Relaxed structures: Mg5Zn3O8

The amount of Cu in Mg5Zn3O8 was varied, by putting it in place of one Mg atom (site 2 of 3) in cells of 48 and 16 atoms. In each cell the atoms and the lattice relaxed.

Mg5Zn3O8 (R-3m), relaxed in CAM-B3LYP:
{"group": "R-3m", "cell": {"a": 2.984, "c": 58.539}, "sites": [["Mg", "3a", 0, 0, 0], ["Mg", "6c", 0, 0, 0.2509], ["Mg", "6c", 0, 0, 0.3745], ["O", "6c", 0, 0, 0.0618], ["O", "6c", 0, 0, 0.1879], ["O", "6c", 0, 0, 0.3127], ["O", "6c", 0, 0, 0.436], ["Zn", "3b", 0, 0, 0.5], ["Zn", "6c", 0, 0, 0.1241]]}

Cu substituting for Mg (site 2 of 3) in Mg5Zn3O8 (R-3m), 6.67% Cu, spin-polarized, relaxed in HSE06 (doubtful: the cell's symmetry or starting geometry may have kept it from a lower structure):
48
Lattice="4.4741 -2.5831 0.022 4.4872 2.6058 0.011 -1.4194 0.8195 19.5424" pbc="T T T"
Mg 3.036 -0.023 0.015
Mg 6.025 -0.012 0.026
O 3.021 -1.744 1.225
O 1.534 0.837 1.218
O 4.53 0.859 1.229
Mg 1.527 -0.882 2.43
Mg 4.518 -0.875 2.441
Mg 3.03 1.714 2.43
O 0.034 -0.02 3.633
O 3.023 -0.013 3.643
O 6.01 -0.006 3.654
Mg 1.528 0.85 4.847
Mg 3.015 -1.741 4.858
Mg 4.515 0.858 4.858
O 1.519 -0.877 6.037
O 4.506 -0.87 6.049
O 3.019 1.721 6.038
Zn 0.027 -0.016 7.287
Zn 3.014 -0.008 7.298
Zn 6.001 -0.001 7.309
O 3.007 -1.736 8.546
O 1.52 0.855 8.533
O 4.507 0.862 8.544
Zn 1.513 -0.873 9.782
Zn 4.5 -0.866 9.792
Zn 3.013 1.725 9.781
O 0.02 -0.012 11.016
O 3.004 -0.002 11.03
O 5.991 0.005 11.041
Zn 3.001 -1.732 12.276
Zn 1.51 0.862 12.265
Zn 4.496 0.867 12.276
O 1.509 -0.871 13.528
O 4.487 -0.869 13.534
O 3.009 1.738 13.523
Mg 0.027 -0.016 14.71
Mg 2.99 0.003 14.713
Mg 5.98 0.015 14.724
O 4.468 0.845 15.898
O 1.515 0.897 15.887
O 2.976 -1.718 15.97
Cu 1.555 -0.898 17.136
Mg 4.552 -0.873 17.147
Mg 3.045 1.683 17.136
O 0.133 -0.077 18.302
O 6.082 -0.086 18.397
O 3.128 -0.035 18.386
Mg -1.391 0.803 19.54

Cu substituting for Mg (site 2 of 3) in Mg5Zn3O8 (R-3m), 6.67% Cu, spin-polarized, relaxed in PBEsol (doubtful: the cell's symmetry or starting geometry may have kept it from a lower structure):
48
Lattice="4.4795 -2.5862 0.0228 4.4924 2.6086 0.0114 -1.4188 0.8191 19.5432" pbc="T T T"
Mg 3.043 -0.03 0.013
Mg 6.039 -0.011 0.025
O 3.026 -1.747 1.229
O 1.538 0.835 1.22
O 4.538 0.859 1.231
Mg 1.531 -0.884 2.437
Mg 4.526 -0.877 2.448
Mg 3.036 1.714 2.437
O 0.036 -0.021 3.645
O 3.028 -0.014 3.654
O 6.019 -0.007 3.666
Mg 3.02 -1.744 4.874
Mg 1.531 0.85 4.863
Mg 4.522 0.858 4.874
O 1.522 -0.879 6.053
O 4.513 -0.871 6.065
O 3.024 1.722 6.054
Zn 0.028 -0.016 7.298
Zn 3.019 -0.009 7.309
Zn 6.01 -0.001 7.321
O 1.523 0.855 8.539
O 3.011 -1.738 8.552
O 4.513 0.862 8.551
Zn 1.515 -0.874 9.783
Zn 4.505 -0.867 9.794
Zn 3.016 1.726 9.782
O 0.02 -0.012 11.012
O 3.007 -0.001 11.027
O 5.997 0.005 11.039
Zn 3.005 -1.735 12.267
Zn 1.511 0.864 12.256
Zn 4.5 0.868 12.268
O 1.511 -0.872 13.513
O 4.491 -0.871 13.522
O 3.013 1.741 13.511
Mg 0.032 -0.018 14.699
Mg 2.989 0.001 14.701
Mg 5.986 0.02 14.712
O 4.468 0.845 15.883
O 1.516 0.903 15.871
O 2.981 -1.721 15.961
Cu 1.559 -0.9 17.13
Mg 4.562 -0.871 17.141
Mg 3.048 1.68 17.13
O 0.136 -0.079 18.298
O 6.095 -0.094 18.399
O 3.142 -0.036 18.388
Mg -1.393 0.804 19.537

Cu substituting for Mg (site 2 of 3) in Mg5Zn3O8 (R-3m), 6.67% Cu, spin-polarized, relaxed in r2SCAN (doubtful: the cell's symmetry or starting geometry may have kept it from a lower structure):
48
Lattice="4.4738 -2.5829 0.0223 4.4867 2.6054 0.0112 -1.4183 0.8189 19.5357" pbc="T T T"
Mg 3.037 -0.026 0.015
Mg 6.028 -0.012 0.026
O 3.021 -1.744 1.226
O 1.535 0.836 1.219
O 4.53 0.858 1.23
Mg 1.528 -0.882 2.432
Mg 4.519 -0.876 2.444
Mg 3.031 1.713 2.432
O 0.034 -0.02 3.637
O 3.023 -0.013 3.647
O 6.01 -0.006 3.658
Mg 3.015 -1.741 4.863
Mg 1.528 0.85 4.852
Mg 4.515 0.857 4.864
O 1.52 -0.877 6.041
O 3.019 1.721 6.042
O 4.506 -0.87 6.053
Zn 0.028 -0.016 7.29
Zn 3.014 -0.008 7.301
Zn 6.001 -0.001 7.312
O 3.007 -1.736 8.545
O 1.52 0.855 8.533
O 4.507 0.861 8.544
Zn 1.513 -0.873 9.778
Zn 4.499 -0.866 9.789
Zn 3.012 1.724 9.778
O 0.02 -0.012 11.009
O 3.004 -0.002 11.024
O 5.99 0.005 11.036
Zn 3.001 -1.732 12.266
Zn 1.51 0.862 12.256
Zn 4.495 0.867 12.267
O 1.509 -0.871 13.518
O 4.486 -0.87 13.524
O 3.009 1.738 13.513
Mg 0.029 -0.017 14.7
Mg 2.988 0.003 14.702
Mg 5.978 0.016 14.713
O 4.464 0.843 15.885
O 1.515 0.9 15.873
O 2.979 -1.72 15.958
Cu 1.556 -0.898 17.127
Mg 4.554 -0.871 17.138
Mg 3.044 1.68 17.127
O 0.132 -0.076 18.296
O 6.083 -0.091 18.392
O 3.133 -0.035 18.381
Mg -1.391 0.803 19.532

Cu substituting for Mg (site 2 of 3) in Mg5Zn3O8 (R-3m), 6.67% Cu, spin-polarized, relaxed in CAM-B3LYP (doubtful: the cell's symmetry or starting geometry may have kept it from a lower structure):
48
Lattice="4.4654 -2.5781 0.0234 4.4793 2.6021 0.0117 -1.4122 0.8153 19.5091" pbc="T T T"
Mg 0.029 -0.017 0
Mg 3.032 -0.022 0.018
Mg 6.014 -0.012 0.029
O 3.016 -1.741 1.222
O 1.532 0.835 1.216
O 4.522 0.858 1.227
Mg 1.525 -0.881 2.423
Mg 4.511 -0.874 2.435
Mg 3.026 1.711 2.424
O 0.035 -0.02 3.622
O 3.018 -0.013 3.632
O 6 -0.005 3.644
Mg 3.01 -1.738 4.843
Mg 1.526 0.848 4.832
Mg 4.508 0.856 4.844
O 1.518 -0.876 6.02
O 4.499 -0.868 6.032
O 3.015 1.718 6.02
Zn 0.028 -0.016 7.267
Zn 3.01 -0.008 7.279
Zn 5.992 0 7.291
O 3.003 -1.734 8.529
O 1.519 0.853 8.516
O 4.5 0.86 8.527
Zn 1.512 -0.873 9.765
Zn 4.493 -0.865 9.776
Zn 3.009 1.721 9.765
O 0.023 -0.013 10.999
O 3.001 -0.003 11.015
O 5.982 0.004 11.026
Zn 2.997 -1.73 12.262
Zn 1.51 0.859 12.251
Zn 4.491 0.865 12.262
O 1.509 -0.871 13.514
O 4.481 -0.869 13.519
O 3.007 1.734 13.507
Mg 0.029 -0.017 14.691
Mg 2.989 0.003 14.696
Mg 5.971 0.012 14.707
O 2.974 -1.717 15.95
O 4.462 0.842 15.876
O 1.515 0.895 15.864
Cu 1.556 -0.898 17.112
Mg 4.548 -0.873 17.124
Mg 3.044 1.678 17.112
O 0.138 -0.08 18.274
O 6.076 -0.089 18.371
O 3.129 -0.037 18.359

Cu substituting for Mg (site 2 of 3) in Mg5Zn3O8 (R-3m), 20% Cu, spin-polarized, relaxed in HSE06:
16
Lattice="-2.9513 0 0 1.4757 -2.6305 0.0629 1.4757 0.4049 19.6149" pbc="T T T"
Mg -0.011 -0.279 0.048
O -0.011 -2.019 1.303
Mg -1.487 -1.124 2.49
O -0.011 -0.227 3.679
Mg -0.011 -1.964 4.932
O -1.487 -1.06 6.097
Zn -0.011 -0.177 7.333
O -0.011 -1.908 8.617
Zn -1.487 -1.012 9.839
O -0.011 -0.115 11.062
Zn -0.011 -1.85 12.345
O 1.464 -0.969 13.581
Mg -0.011 -0.071 14.748
O -0.011 -1.744 15.961
Cu 1.464 -1.288 17.238
O -0.011 -0.833 18.514

Cu substituting for Mg (site 2 of 3) in Mg5Zn3O8 (R-3m), 20% Cu, spin-polarized, relaxed in PBEsol:
16
Lattice="-2.9529 0 0 1.4765 -2.6364 0.0765 1.4765 0.3041 19.6147" pbc="T T T"
Mg -0.011 -0.358 0.048
O -0.011 -2.094 1.318
Mg -1.488 -1.189 2.504
O -0.011 -0.284 3.693
Mg -0.011 -2.018 4.959
O -1.488 -1.104 6.119
Zn -0.011 -0.217 7.346
O -0.011 -1.947 8.634
Zn -1.488 -1.041 9.845
O -0.011 -0.135 11.058
Zn -0.011 -1.865 12.345
O 1.465 -0.979 13.57
Mg -0.011 -0.069 14.736
O -0.011 -1.73 15.942
Cu 1.465 -1.381 17.238
O -0.011 -1.031 18.534

Cu substituting for Mg (site 2 of 3) in Mg5Zn3O8 (R-3m), 20% Cu, spin-polarized, relaxed in r2SCAN:
16
Lattice="-2.9502 0 0 1.4751 -2.631 0.0715 1.4751 0.3413 19.6204" pbc="T T T"
Mg -0.011 -0.328 0.054
O -0.011 -2.064 1.316
Mg -1.487 -1.163 2.502
O -0.011 -0.262 3.689
Mg -0.011 -1.994 4.949
O -1.487 -1.085 6.11
Zn -0.011 -0.201 7.341
O -0.011 -1.929 8.628
Zn -1.487 -1.03 9.843
O -0.011 -0.13 11.06
Zn -0.011 -1.858 12.346
O 1.464 -0.975 13.578
Mg -0.011 -0.071 14.742
O -0.011 -1.737 15.951
Cu 1.464 -1.345 17.245
O -0.011 -0.953 18.538

Cu substituting for Mg (site 2 of 3) in Mg5Zn3O8 (R-3m), 20% Cu, spin-polarized, relaxed in CAM-B3LYP:
16
Lattice="-2.9442 0 0 1.4721 -2.6294 0.0677 1.4721 0.3685 19.5935" pbc="T T T"
Mg -0.011 -0.284 0.055
O -0.011 -2.025 1.308
Mg -1.484 -1.13 2.49
O -0.011 -0.234 3.673
Mg -0.011 -1.97 4.924
O -1.484 -1.066 6.085
Zn -0.011 -0.189 7.318
O -0.011 -1.921 8.608
Zn -1.484 -1.029 9.828
O -0.011 -0.135 11.05
Zn -0.011 -1.869 12.339
O 1.461 -0.994 13.572
Mg -0.011 -0.096 14.734
O -0.011 -1.764 15.948
Cu 1.461 -1.321 17.226
O -0.011 -0.879 18.503
